Relaxed structures: SrTiO3

Biaxial strain was applied to SrTiO3 in the (111) plane. Positive strain is tensile. Indices refer to the conventional cell of the ordered crystal (Pm-3m). The atoms and the rest of the lattice relaxed, so that the only stress is the imposed one.

SrTiO3 (Pm-3m), -1.5% biaxial strain in the (111) plane, relaxed in r2SCAN (our DFT code):
{"group": "R-3m", "cell": {"a": 5.442, "c": 6.832}, "sites": [["O", "9d", 0, 0.5, 0.5], ["Sr", "3b", 0, 0, 0.5], ["Ti", "3a", 0, 0, 0]]}

SrTiO3 (Pm-3m), -1.5% biaxial strain in the (111) plane, relaxed in PBEsol (VASP):
{"group": "R-3m", "cell": {"a": 5.427, "c": 6.816}, "sites": [["O", "9d", 0, 0.5, 0.5], ["Sr", "3b", 0, 0, 0.5], ["Ti", "3a", 0, 0, 0]]}

SrTiO3 (Pm-3m), -1.5% biaxial strain in the (111) plane, relaxed in PBE (CP2K):
{"group": "R-3m", "cell": {"a": 5.5, "c": 6.902}, "sites": [["O", "9d", 0, 0.5, 0.5], ["Sr", "3b", 0, 0, 0.5], ["Ti", "3a", 0, 0, 0]]}

SrTiO3 (Pm-3m), -3% biaxial strain in the (111) plane, relaxed in r2SCAN (our DFT code):
{"group": "R-3m", "cell": {"a": 5.36, "c": 6.902}, "sites": [["O", "9d", 0, 0.5, 0.5], ["Sr", "3b", 0, 0, 0.5], ["Ti", "3a", 0, 0, 0]]}

SrTiO3 (Pm-3m), -3% biaxial strain in the (111) plane, relaxed in PBE (CP2K):
{"group": "R-3m", "cell": {"a": 5.416, "c": 6.971}, "sites": [["O", "9d", 0, 0.5, 0.5], ["Sr", "3b", 0, 0, 0.5], ["Ti", "3a", 0, 0, 0]]}

SrTiO3 (Pm-3m), -4.5% biaxial strain in the (111) plane, relaxed in r2SCAN (our DFT code):
{"group": "R-3m", "cell": {"a": 5.277, "c": 6.978}, "sites": [["O", "9d", 0, 0.5, 0.5], ["Sr", "3b", 0, 0, 0.5], ["Ti", "3a", 0, 0, 0]]}

SrTiO3 (Pm-3m), -4.5% biaxial strain in the (111) plane, relaxed in PBEsol (VASP):
{"group": "R-3m", "cell": {"a": 5.262, "c": 6.969}, "sites": [["O", "9d", 0, 0.5, 0.5], ["Sr", "3b", 0, 0, 0.5], ["Ti", "3a", 0, 0, 0]]}

SrTiO3 (Pm-3m), -4.5% biaxial strain in the (111) plane, relaxed in PBE (CP2K):
{"group": "R-3m", "cell": {"a": 5.333, "c": 7.045}, "sites": [["O", "9d", 0, 0.5, 0.5], ["Sr", "3b", 0, 0, 0.5], ["Ti", "3a", 0, 0, 0]]}

SrTiO3 (Pm-3m), -4.5% biaxial strain in the (111) plane, other dimensions held, relaxed in r2SCAN (our DFT code):
{"group": "R-3m", "cell": {"a": 5.277, "c": 6.767}, "sites": [["O", "9d", 0, 0.5, 0.5], ["Sr", "3b", 0, 0, 0.5], ["Ti", "3a", 0, 0, 0]]}

SrTiO3 (Pm-3m), -4.5% biaxial strain in the (111) plane, other dimensions held, relaxed in PBEsol (VASP):
{"group": "R-3m", "cell": {"a": 5.262, "c": 6.748}, "sites": [["O", "9d", 0, 0.5, 0.5], ["Sr", "3b", 0, 0, 0.5], ["Ti", "3a", 0, 0, 0]]}

SrTiO3 (Pm-3m), -4.5% biaxial strain in the (111) plane, other dimensions held, relaxed in PBE (CP2K):
{"group": "R-3m", "cell": {"a": 5.333, "c": 6.839}, "sites": [["O", "9d", 0, 0.5, 0.5], ["Sr", "3b", 0, 0, 0.5], ["Ti", "3a", 0, 0, 0]]}
